Crystal record: Ta3Ru2W (P4/mmm)

This crystal was derived from Ta3Ru2Al (P4/mmm; itself made from TaRu by substitution) by replacing Al by W.

The DFT code relaxed the cell in PBEsol, with the DFT code's soft PAW datasets, plane waves to 420 eV, Gaussian smearing of 0.1 eV. A copy was also relaxed with the machine-learned potential MACE-MPA-0.

Computing times, on virtual CPUs of a shared Intel Xeon (Granite Rapids) server
Method | k-points | One run
PBEsol | 13×13×4 | 50 s on 1 CPU
r2SCAN | 13×13×4 | 74 s on 1 CPU
MACE-MPA-0 | n/a | under 1 s on 1 CPU
One run is the wall time to compute the 6-atom cell from scratch, at fixed geometry with those k-points, plus any analysis of its bands, orbitals and charges, which differs between methods.

The cell's proportions changed by 23% as it relaxed. The plasma energy is the unscreened one, from the bands' slopes on the Fermi surface, which was sampled on a fine grid of its own, and not on the k-mesh. It is not the plasmon's energy, which is shifted by transitions between bands. Among metals that have been measured, Drude fits to optical data mostly come within 10% of such values for simple and noble metals. They are up to about 40% lower for transition metals and their compounds, and lower still for strongly correlated ones. The mean over directions is a root mean square. Spin-orbit coupling can matter with Ta and W: in tests on metals with 5d elements, it lowered the plasma energy by 5% typically and 17% at most. The resistivity is only the part that phonons cause in a perfect, ordered crystal, by the Boltzmann equation with harmonic phonons and no thermal expansion. In tests, half of 39 compounds measured 1.2 to 2 times PBEsol's, in part from their defects. A third measured more, carbides often several times as much, and a few somewhat less. Spin-orbit coupling is left out, and can matter with Ta or W: in tests with Ta, W, Re, Ir and Pt, leaving it out put the resistivity 4 to 36% low. The mean over directions is the inverse of the mean conductivity, and is near a polycrystal's value.

Tetragonal, P4/mmm (No. 123), with a = 3.173 Å, c = 9.443 Å
W 1b (0, 0, 1/2)
Ru 2g (0, 0, 0.161)
Ta 1c (1/2, 1/2, 0), 2h (1/2, 1/2, 0.335)

At 0 K, PBEsol finds no imaginary vibration in a supercell of 108 atoms.

Property | Method and value
Formation energy (eV/atom) | PBEsol gives −0.275, MACE-MPA-0 gives −0.296
Volume per atom (Å³) | PBEsol gives 15.85, MACE-MPA-0 gives 16.41
Resistivity from phonons at 300 K (mean over directions), in μΩ cm | PBEsol gives 56.6
Drude plasma energy (mean over directions), in eV | PBEsol gives 3.94

It has no band gap in PBEsol, and the states at the Fermi level are mainly Ta d and Ru d.